Relaxed structures: Ti2CN

One point defect at a time was put into Ti2CN: N-on-C antisite; Ti vacancy; H interstitial. The perfect cell has 28 atoms. Its lattice was held, and the atoms relaxed.

A neutral Ti vacancy in Ti2CN (R-3m), 28-atom cell, relaxed in PBEsol:
{"group": "R3", "cell": {"a": 7.943, "c": 14.736}, "sites": [["C", "3a", 0, 0, 0.6442], ["C", "9b", 0.0453, 0.808, 0.3092], ["C", "9b", 0.1375, 0.4209, 0.6439], ["N", "3a", 0, 0, 0.1406], ["N", "9b", 0.0499, 0.8007, 0.8062], ["N", "9b", 0.1401, 0.4291, 0.1438], ["Ti", "3a", 0, 0, 0.3926], ["Ti", "9b", 0.0484, 0.8147, 0.0562], ["Ti", "9b", 0.05, 0.8069, 0.5603], ["Ti", "9b", 0.1389, 0.422, 0.893], ["Ti", "9b", 0.1488, 0.4332, 0.3971]]}

A neutral H interstitial in Ti2CN (R-3m), 28-atom cell, relaxed in PBEsol:
{"group": "R3", "cell": {"a": 7.943, "c": 14.736}, "sites": [["C", "3a", 0, 0, 0.2137], ["C", "9b", 0.0476, 0.8101, 0.8825], ["C", "9b", 0.1426, 0.4298, 0.2158], ["H", "3a", 0, 0, 0.2916], ["N", "3a", 0, 0, 0.7159], ["N", "9b", 0.0481, 0.8092, 0.3826], ["N", "9b", 0.1443, 0.4286, 0.7163], ["Ti", "3a", 0, 0, 0.4666], ["Ti", "3a", 0, 0, 0.9651], ["Ti", "9b", 0.0452, 0.8077, 0.6324], ["Ti", "9b", 0.0467, 0.8068, 0.1329], ["Ti", "9b", 0.1311, 0.4147, 0.9663], ["Ti", "9b", 0.1442, 0.4288, 0.4666]]}
